Computed properties of KPbIrH6 (P3m1)

The starting structure is a calculated one from the Alexandria database (agm005098737).

The geometry is from r2SCAN (our DFT code, 500 eV cutoff) under symmetry constraints. Values from PBEsol (our DFT code) and the machine-learned potential MACE-MPA-0+D3(BJ) follow a separate relaxation.

Computing times, on virtual CPUs of a shared AMD EPYC server
Method | k-points | One run
r2SCAN (our DFT code) | 6×6×5 | 29 s on 1 CPU
r2SCAN (VASP) | 6×6×5 | not given
PBEsol (our DFT code) | 6×6×5 | 19 s on 1 CPU
r2SCAN+rVV10 (our DFT code) | 6×6×5 | 18 s on 1 CPU
TASK (VASP) | 6×6×5 | not given
RS-DDH (our DFT code) | 3×3×3 | 27 s on 1 CPU
HSE06 (our DFT code) | 3×3×3 | 36 s on 1 CPU
HSE06 (VASP) | 3×3×3 | not given
MACE-MPA-0+D3(BJ) | n/a | under 1 s on 1 CPU
One run is the wall time to compute the 9-atom cell from scratch, at fixed geometry with those k-points, plus any analysis of its bands, orbitals and charges, which differs between methods. One run of RS-DDH (our DFT code) leaves out the run for its permittivity. Semilocal runs correct the energies, forces and stresses of HSE06 (our DFT code) and HSE06 (VASP) for a coarse k-mesh, and a single run's time leaves them out.

Property | Method and value
Formation energy (eV/atom) | r2SCAN gives −0.206, PBEsol gives −0.183, MACE-MPA-0+D3(BJ) gives −0.212
Bulk modulus (GPa) | PBEsol gives 19
Shear modulus (GPa) | PBEsol gives 9

At 0 K, PBEsol finds no imaginary vibration at the zone centre, though MACE-MPA-0+D3(BJ) finds it unstable, with imaginary vibration at the zone centre (down to 96i cm⁻¹).

The crystal is trigonal (P3m1). Its primitive cell in extended XYZ format, in Å:
9
Lattice="2.553 -4.4219 0 -5.1059 0 0 0 0 -5.2725" pbc="T T T"
H -3.754 -0.78 -2.443
H -2.553 -2.861 -2.443
H -1.352 -0.78 -2.443
H -1.417 -2.13 -4.401
H -2.553 -0.163 -4.401
H -3.688 -2.13 -4.401
K 0 0 -0.02
Ir -2.553 -1.474 -3.354
Pb 0 -2.948 -2.515